Relaxed structures: CaPdF6

In CaPdF6, every F atom was replaced by Cl or Br. Each began in the structure of CaPdF6, and the atoms and the lattice relaxed within its symmetry.

CaPdF6 (R-3), relaxed in PBE (Quantum ESPRESSO) (doubtful):
{"group": "R-3", "cell": {"a": 5.468, "c": 14.631}, "sites": [["Ca", "3b", 0, 0, 0.5], ["F", "18f", 0.0219, 0.7224, 0.0772], ["Pd", "3a", 0, 0, 0]]}

CaPdF6 (R-3), relaxed in PW91 (GPAW):
{"group": "R-3", "cell": {"a": 5.414, "c": 14.651}, "sites": [["Ca", "3b", 0, 0, 0.5], ["F", "18f", 0.0158, 0.2984, 0.077], ["Pd", "3a", 0, 0, 0]]}

CaPdF6 (R-3), relaxed in RPBE (SIESTA):
{"group": "R-3", "cell": {"a": 5.277, "c": 14.853}, "sites": [["Ca", "3b", 0, 0, 0.5], ["F", "18f", 0.0144, 0.3081, 0.9233], ["Pd", "3a", 0, 0, 0]]}

CaPdCl6 (R-3), relaxed in PBE (Quantum ESPRESSO):
{"group": "R-3", "cell": {"a": 6.348, "c": 17.455}, "sites": [["Ca", "3b", 0, 0, 0.5], ["Cl", "18f", 0.0179, 0.6411, 0.589], ["Pd", "3a", 0, 0, 0]]}

CaPdCl6 (R-3), relaxed in PW91 (GPAW):
{"group": "R-3", "cell": {"a": 6.336, "c": 17.442}, "sites": [["Ca", "3b", 0, 0, 0.5], ["Cl", "18f", 0.0174, 0.3772, 0.5891], ["Pd", "3a", 0, 0, 0]]}

CaPdCl6 (R-3), relaxed in RPBE (SIESTA):
{"group": "R-3", "cell": {"a": 6.436, "c": 17.475}, "sites": [["Ca", "3b", 0, 0, 0.5], ["Cl", "18f", 0.0163, 0.6359, 0.589], ["Pd", "3a", 0, 0, 0]]}

CaPdBr6 (R-3), relaxed in PW91 (GPAW):
{"group": "R-3", "cell": {"a": 6.681, "c": 18.54}, "sites": [["Br", "18f", 0.0101, 0.3754, 0.5886], ["Ca", "3b", 0, 0, 0.5], ["Pd", "3a", 0, 0, 0]]}

CaPdBr6 (R-3), relaxed in RPBE (SIESTA):
{"group": "R-3", "cell": {"a": 6.824, "c": 18.463}, "sites": [["Br", "18f", 0.012, 0.3782, 0.588], ["Ca", "3b", 0, 0, 0.5], ["Pd", "3a", 0, 0, 0]]}
